Relaxed structures: InGaSeTe

In InGaSeTe, every In atom was replaced by Au or Tl. Each began in the structure of InGaSeTe, and the atoms and the lattice relaxed within its symmetry.

InGaSeTe (P-6m2), relaxed in r2SCAN+D3(BJ) (VASP):
{"group": "P-6m2", "cell": {"a": 4.035, "c": 16.887}, "sites": [["Ga", "2g", 0, 0, 0.4277], ["In", "2h", "1/3", "2/3", 0.0818], ["Se", "2h", "1/3", "2/3", 0.367], ["Te", "2i", "2/3", "1/3", 0.1723]]}

InGaSeTe (P-6m2), relaxed in rev-vdW-DF2 (VASP):
{"group": "P-6m2", "cell": {"a": 4.076, "c": 16.716}, "sites": [["Ga", "2g", 0, 0, 0.4261], ["In", "2h", "1/3", "2/3", 0.0833], ["Se", "2h", "1/3", "2/3", 0.3634], ["Te", "2i", "2/3", "1/3", 0.1758]]}

InGaSeTe (P-6m2), relaxed in LDA (GPAW):
{"group": "P-6m2", "cell": {"a": 3.989, "c": 16.19}, "sites": [["Ga", "2g", 0, 0, 0.4251], ["In", "2h", "1/3", "2/3", 0.0837], ["Se", "2h", "1/3", "2/3", 0.361], ["Te", "2i", "2/3", "1/3", 0.1772]]}

InGaSeTe (P-6m2), relaxed in BEEF-vdW (VASP):
{"group": "P-6m2", "cell": {"a": 4.141, "c": 18.002}, "sites": [["Ga", "2g", 0, 0, 0.4302], ["In", "2h", "1/3", "2/3", 0.0788], ["Se", "2h", "1/3", "2/3", 0.3723], ["Te", "2i", "2/3", "1/3", 0.1643]]}

InGaSeTe (P-6m2), relaxed in HSE06+D3(BJ) (VASP):
{"group": "P-6m2", "cell": {"a": 3.986, "c": 16.378}, "sites": [["Ga", "2g", 0, 0, 0.4256], ["In", "2h", "1/3", "2/3", 0.0835], ["Se", "2h", "1/3", "2/3", 0.3625], ["Te", "2i", "2/3", "1/3", 0.177]]}

InGaSeTe (P-6m2), relaxed in optB88-vdW (SIESTA):
{"group": "P-6m2", "cell": {"a": 4.136, "c": 16.757}, "sites": [["Ga", "2g", 0, 0, 0.4257], ["In", "2h", "1/3", "2/3", 0.0838], ["Se", "2h", "1/3", "2/3", 0.3628], ["Te", "2i", "2/3", "1/3", 0.1761]]}

AuGaSeTe (P-6m2), unstable to distortion according to a learned potential, relaxed in r2SCAN+D3(BJ) (VASP):
{"group": "P-6m2", "cell": {"a": 4.047, "c": 15.932}, "sites": [["Au", "2h", "1/3", "2/3", 0.087], ["Ga", "2g", 0, 0, 0.4232], ["Se", "2h", "1/3", "2/3", 0.3593], ["Te", "2i", "2/3", "1/3", 0.1567]]}

AuGaSeTe (P-6m2), unstable to distortion according to a learned potential, relaxed in rev-vdW-DF2 (VASP):
{"group": "P-6m2", "cell": {"a": 4.084, "c": 15.82}, "sites": [["Au", "2h", "1/3", "2/3", 0.0874], ["Ga", "2g", 0, 0, 0.4217], ["Se", "2h", "1/3", "2/3", 0.3556], ["Te", "2i", "2/3", "1/3", 0.1595]]}

AuGaSeTe (P-6m2), unstable to distortion according to a learned potential, relaxed in LDA (GPAW):
{"group": "P-6m2", "cell": {"a": 4.021, "c": 15.282}, "sites": [["Au", "2h", "1/3", "2/3", 0.0889], ["Ga", "2g", 0, 0, 0.4204], ["Se", "2h", "1/3", "2/3", 0.3534], ["Te", "2i", "2/3", "1/3", 0.1609]]}

AuGaSeTe (P-6m2), unstable to distortion according to a learned potential, relaxed in BEEF-vdW (VASP):
{"group": "P-6m2", "cell": {"a": 4.154, "c": 16.949}, "sites": [["Au", "2h", "1/3", "2/3", 0.0853], ["Ga", "2g", 0, 0, 0.4257], ["Se", "2h", "1/3", "2/3", 0.3646], ["Te", "2i", "2/3", "1/3", 0.1511]]}

AuGaSeTe (P-6m2), unstable to distortion according to a learned potential, relaxed in optB88-vdW (SIESTA):
{"group": "P-6m2", "cell": {"a": 4.074, "c": 16.015}, "sites": [["Au", "2h", "1/3", "2/3", 0.0853], ["Ga", "2g", 0, 0, 0.4223], ["Se", "2h", "1/3", "2/3", 0.3541], ["Te", "2i", "2/3", "1/3", 0.1661]]}

TlGaSeTe (P-6m2), relaxed in r2SCAN+D3(BJ) (VASP):
{"group": "P-6m2", "cell": {"a": 4.068, "c": 16.91}, "sites": [["Ga", "2g", 0, 0, 0.4277], ["Se", "2h", "1/3", "2/3", 0.3681], ["Te", "2i", "2/3", "1/3", 0.1782], ["Tl", "2h", "1/3", "2/3", 0.0832]]}

TlGaSeTe (P-6m2), relaxed in rev-vdW-DF2 (VASP):
{"group": "P-6m2", "cell": {"a": 4.108, "c": 16.692}, "sites": [["Ga", "2g", 0, 0, 0.4258], ["Se", "2h", "1/3", "2/3", 0.3639], ["Te", "2i", "2/3", "1/3", 0.1841], ["Tl", "2h", "1/3", "2/3", 0.0859]]}

TlGaSeTe (P-6m2), relaxed in LDA (GPAW):
{"group": "P-6m2", "cell": {"a": 4.022, "c": 16.099}, "sites": [["Ga", "2g", 0, 0, 0.4246], ["Se", "2h", "1/3", "2/3", 0.361], ["Te", "2i", "2/3", "1/3", 0.1847], ["Tl", "2h", "1/3", "2/3", 0.0861]]}

TlGaSeTe (P-6m2), relaxed in BEEF-vdW (VASP):
{"group": "P-6m2", "cell": {"a": 4.186, "c": 18.041}, "sites": [["Ga", "2g", 0, 0, 0.4302], ["Se", "2h", "1/3", "2/3", 0.3736], ["Te", "2i", "2/3", "1/3", 0.1716], ["Tl", "2h", "1/3", "2/3", 0.0812]]}

TlGaSeTe (P-6m2), relaxed in HSE06+D3(BJ) (VASP):
{"group": "P-6m2", "cell": {"a": 4.008, "c": 16.406}, "sites": [["Ga", "2g", 0, 0, 0.4258], ["Se", "2h", "1/3", "2/3", 0.3632], ["Te", "2i", "2/3", "1/3", 0.1816], ["Tl", "2h", "1/3", "2/3", 0.0844]]}

TlGaSeTe (P-6m2), relaxed in optB88-vdW (SIESTA):
{"group": "P-6m2", "cell": {"a": 4.185, "c": 16.718}, "sites": [["Ga", "2g", 0, 0, 0.4252], ["Se", "2h", "1/3", "2/3", 0.3636], ["Te", "2i", "2/3", "1/3", 0.1858], ["Tl", "2h", "1/3", "2/3", 0.0872]]}

AuGaSeTe (P-6m2), held on the lattice of InGaSeTe, relaxed in r2SCAN+D3(BJ) (VASP) (doubtful):
{"group": "P-6m2", "cell": {"a": 4.037, "c": 16.878}, "sites": [["Au", "2h", "1/3", "2/3", 0.0829], ["Ga", "2g", 0, 0, 0.4272], ["Se", "2h", "1/3", "2/3", 0.3658], ["Te", "2i", "2/3", "1/3", 0.1503]]}

AuGaSeTe (P-6m2), held on the lattice of InGaSeTe, relaxed in rev-vdW-DF2 (VASP):
{"group": "P-6m2", "cell": {"a": 4.078, "c": 16.687}, "sites": [["Au", "2h", "1/3", "2/3", 0.0838], ["Ga", "2g", 0, 0, 0.4255], ["Se", "2h", "1/3", "2/3", 0.3619], ["Te", "2i", "2/3", "1/3", 0.1534]]}

AuGaSeTe (P-6m2), held on the lattice of InGaSeTe, relaxed in LDA (GPAW):
{"group": "P-6m2", "cell": {"a": 3.994, "c": 16.165}, "sites": [["Au", "2h", "1/3", "2/3", 0.0848], ["Ga", "2g", 0, 0, 0.4245], ["Se", "2h", "1/3", "2/3", 0.3596], ["Te", "2i", "2/3", "1/3", 0.1556]]}

AuGaSeTe (P-6m2), held on the lattice of InGaSeTe, relaxed in BEEF-vdW (VASP):
{"group": "P-6m2", "cell": {"a": 4.142, "c": 18.004}, "sites": [["Au", "2h", "1/3", "2/3", 0.0808], ["Ga", "2g", 0, 0, 0.43], ["Se", "2h", "1/3", "2/3", 0.3718], ["Te", "2i", "2/3", "1/3", 0.1441]]}

AuGaSeTe (P-6m2), held on the lattice of InGaSeTe, relaxed in optB88-vdW (SIESTA):
{"group": "P-6m2", "cell": {"a": 4.14, "c": 16.733}, "sites": [["Au", "2h", "1/3", "2/3", 0.0828], ["Ga", "2g", 0, 0, 0.4247], ["Se", "2h", "1/3", "2/3", 0.3605], ["Te", "2i", "2/3", "1/3", 0.1565]]}
